Relaxed structures: Hf6CN

One point defect at a time was put into Hf6CN: C interstitial; H interstitial. The perfect cell has 32 atoms. Its lattice was held, and the atoms relaxed.

A neutral C interstitial in Hf6CN (P-31c), 32-atom cell, relaxed in r2SCAN:
{"group": "P312", "cell": {"a": 5.606, "c": 20.868}, "sites": [["C", "1c", "1/3", "2/3", 0], ["C", "1d", "1/3", "2/3", 0.5], ["C", "1e", "2/3", "1/3", 0], ["C", "2i", "2/3", "1/3", 0.2502], ["Hf", "6l", 0.0118, 0.3326, 0.4371], ["Hf", "6l", 0.3316, 0.0006, 0.9378], ["Hf", "6l", 0.3324, 0.0131, 0.1879], ["Hf", "6l", 0.3325, 0.0117, 0.6868], ["N", "2g", 0, 0, 0.1251], ["N", "2g", 0, 0, 0.3752]]}

A neutral C interstitial in Hf6CN (P-31c), 32-atom cell, relaxed in PBEsol:
{"group": "P312", "cell": {"a": 5.556, "c": 20.733}, "sites": [["C", "1c", "1/3", "2/3", 0], ["C", "1d", "1/3", "2/3", 0.5], ["C", "1e", "2/3", "1/3", 0], ["C", "2i", "2/3", "1/3", 0.2503], ["Hf", "6l", 0.0108, 0.3326, 0.437], ["Hf", "6l", 0.3314, 0.0004, 0.9377], ["Hf", "6l", 0.3324, 0.0121, 0.1879], ["Hf", "6l", 0.3325, 0.0107, 0.6867], ["N", "2g", 0, 0, 0.1251], ["N", "2g", 0, 0, 0.3753]]}

A neutral H interstitial in Hf6CN (P-31c), 32-atom cell, relaxed in r2SCAN:
{"group": "P312", "cell": {"a": 5.606, "c": 20.868}, "sites": [["C", "1e", "2/3", "1/3", 0], ["C", "1f", "2/3", "1/3", 0.5], ["C", "2g", 0, 0, 0.2502], ["H", "1a", 0, 0, 0], ["Hf", "6l", 0.0007, 0.3458, 0.437], ["Hf", "6l", 0.0013, 0.3484, 0.9363], ["Hf", "6l", 0.0129, 0.3335, 0.1872], ["Hf", "6l", 0.0129, 0.3341, 0.6868], ["N", "2h", "1/3", "2/3", 0.1254], ["N", "2h", "1/3", "2/3", 0.3751]]}

A neutral H interstitial in Hf6CN (P-31c), 32-atom cell, relaxed in PBEsol:
{"group": "P312", "cell": {"a": 5.556, "c": 20.733}, "sites": [["C", "1e", "2/3", "1/3", 0], ["C", "1f", "2/3", "1/3", 0.5], ["C", "2g", 0, 0, 0.2504], ["H", "1a", 0, 0, 0], ["Hf", "6l", 0.0008, 0.345, 0.4369], ["Hf", "6l", 0.0014, 0.3474, 0.9361], ["Hf", "6l", 0.0118, 0.3341, 0.6865], ["Hf", "6l", 0.012, 0.3335, 0.1872], ["N", "2h", "1/3", "2/3", 0.1255], ["N", "2h", "1/3", "2/3", 0.3752]]}
